Relaxed structures: CsPdTe

One point defect at a time was put into CsPdTe: Pd vacancy; Cs vacancy. The perfect cell has 36 atoms. Its lattice was held, and the atoms relaxed.

A neutral Pd vacancy in CsPdTe (C2/m), 36-atom cell, relaxed in r2SCAN:
35
Lattice="-7.0346 4.621 6.9638 -6.9909 -4.9216 -6.7999 -6.7403 -9.1354 6.9183" pbc="T T T"
Pd -9.272 -5.498 -2.789
Te -11.607 -5.107 -1.667
Te -6.93 -4.986 -1.733
Cs -4.654 -1.67 -1.364
Cs -9.164 -8.698 -1.343
Cs -9.338 -1.77 -1.309
Cs -9.236 -5.469 1.485
Cs -13.749 -12.407 1.583
Cs -13.891 -5.781 1.648
Te -2.27 -2.089 1.809
Te -11.495 -9.113 1.937
Te -11.626 -2.289 1.918
Te -6.949 -2.176 1.854
Pd -9.153 -8.599 2.893
Pd -4.607 -1.674 2.917
Pd -13.958 -1.879 3.029
Pd -9.284 -1.774 2.971
Pd -11.532 -7.663 4.108
Pd -6.807 -7.576 4.082
Pd -11.629 -0.776 4.12
Pd -6.955 -0.675 4.063
Pd -16.109 -7.761 4.162
Te -9.147 -7.221 5.13
Te -18.485 -7.421 5.239
Te -9.287 -0.286 5.188
Te -13.817 -7.245 5.258
Cs -6.87 -3.869 5.478
Cs -11.565 -3.977 5.567
Cs -7.016 3.01 5.559
Cs -11.449 -7.594 8.404
Cs -11.566 -0.747 8.394
Cs -16.094 -7.694 8.458
Te -13.837 -4.403 8.813
Te -9.143 -4.291 8.791
Pd -11.482 -3.877 9.802

A neutral Pd vacancy in CsPdTe (C2/m), 36-atom cell, relaxed in PBEsol:
35
Lattice="-6.8783 4.5086 6.7209 -6.834 -4.8025 -6.5607 -6.5866 -9.0687 6.7842" pbc="T T T"
Pd -9.064 -5.368 -2.67
Te -6.774 -4.885 -1.563
Te -11.349 -4.974 -1.514
Cs -9.006 -8.543 -1.271
Cs -9.124 -1.73 -1.264
Cs -4.555 -1.632 -1.317
Cs -9.038 -5.432 1.512
Cs -13.579 -5.704 1.638
Cs -13.437 -12.323 1.653
Te -2.217 -2.113 1.703
Te -11.368 -2.309 1.81
Te -6.793 -2.207 1.75
Te -11.281 -9.094 1.917
Pd -4.502 -1.705 2.849
Pd -8.951 -8.562 2.887
Pd -9.076 -1.803 2.903
Pd -13.645 -1.925 2.973
Pd -6.8 -0.655 3.935
Pd -11.275 -7.594 4.025
Pd -6.654 -7.442 3.986
Pd -11.37 -0.761 3.997
Pd -15.744 -7.69 4.077
Te -8.955 -7.147 5.13
Te -9.078 -0.27 5.1
Te -18.054 -7.342 5.236
Te -13.508 -7.068 5.219
Cs -6.716 -3.841 5.305
Cs -6.862 2.973 5.333
Cs -11.259 -3.935 5.396
Cs -11.19 -7.58 8.239
Cs -11.295 -0.824 8.179
Cs -15.731 -7.677 8.292
Te -8.889 -4.387 8.53
Te -13.529 -4.318 8.466
Pd -11.216 -3.955 9.554

A neutral Cs vacancy in CsPdTe (C2/m), 36-atom cell, relaxed in r2SCAN:
35
Lattice="-7.0346 4.621 6.9638 -6.9909 -4.9216 -6.7999 -6.7403 -9.1354 6.9183" pbc="T T T"
Pd -9.281 -5.525 -2.761
Te -11.612 -5.097 -1.652
Te -6.928 -5.092 -1.718
Cs -4.719 -1.731 -1.467
Cs -9.272 -1.828 -1.414
Cs -9.159 -8.688 -1.331
Cs -9.211 -5.468 1.494
Cs -13.896 -5.583 1.565
Te -11.491 -9.057 1.864
Te -6.949 -2.136 1.863
Te -2.29 -2.124 1.858
Te -11.604 -2.324 1.967
Pd -9.146 -8.649 2.917
Pd -13.811 -8.762 3.022
Pd -13.959 -1.859 3.007
Pd -9.268 -1.796 3.01
Pd -4.622 -1.697 2.956
Pd -6.809 -7.537 3.979
Pd -16.152 -7.721 4.139
Pd -11.491 -7.621 4.084
Pd -11.618 -0.803 4.148
Pd -6.955 -0.652 4.079
Te -9.136 -7.167 5.109
Te -18.499 -7.368 5.219
Te -13.816 -7.31 5.249
Te -9.283 -0.275 5.202
Cs -6.869 -3.893 5.532
Cs -11.571 -3.968 5.579
Cs -7.019 3.238 5.746
Cs -11.226 -7.661 8.414
Cs -11.591 -0.748 8.403
Cs -16.313 -7.77 8.473
Te -9.151 -4.235 8.718
Te -13.834 -4.528 8.829
Pd -11.487 -3.928 9.826

A neutral Cs vacancy in CsPdTe (C2/m), 36-atom cell, relaxed in PBEsol:
35
Lattice="-6.8783 4.5086 6.7209 -6.834 -4.8025 -6.5607 -6.5866 -9.0687 6.7842" pbc="T T T"
Pd -9.078 -5.397 -2.642
Te -6.772 -4.977 -1.569
Te -11.354 -4.992 -1.489
Cs -9.073 -1.775 -1.385
Cs -4.607 -1.68 -1.437
Cs -8.942 -8.54 -1.253
Cs -8.996 -5.427 1.519
Cs -13.583 -5.546 1.599
Te -6.794 -2.127 1.736
Te -11.237 -8.958 1.805
Te -2.241 -2.143 1.753
Te -11.341 -2.338 1.859
Pd -8.944 -8.593 2.904
Pd -13.645 -1.902 2.944
Pd -9.053 -1.83 2.941
Pd -4.523 -1.733 2.888
Pd -13.499 -8.717 3.011
Pd -6.655 -7.436 3.913
Pd -6.801 -0.617 3.942
Pd -11.237 -7.517 4.022
Pd -11.354 -0.79 4.026
Pd -15.785 -7.614 4.075
Te -8.928 -7.08 5.08
Te -9.071 -0.287 5.125
Te -18.086 -7.276 5.187
Te -13.504 -7.256 5.236
Cs -6.716 -3.832 5.341
Cs -11.323 -3.935 5.415
Cs -6.864 3.174 5.532
Cs -11.337 -0.821 8.187
Cs -15.934 -7.755 8.314
Cs -10.984 -7.649 8.256
Te -8.941 -4.252 8.419
Te -13.522 -4.586 8.553
Pd -11.221 -3.986 9.571
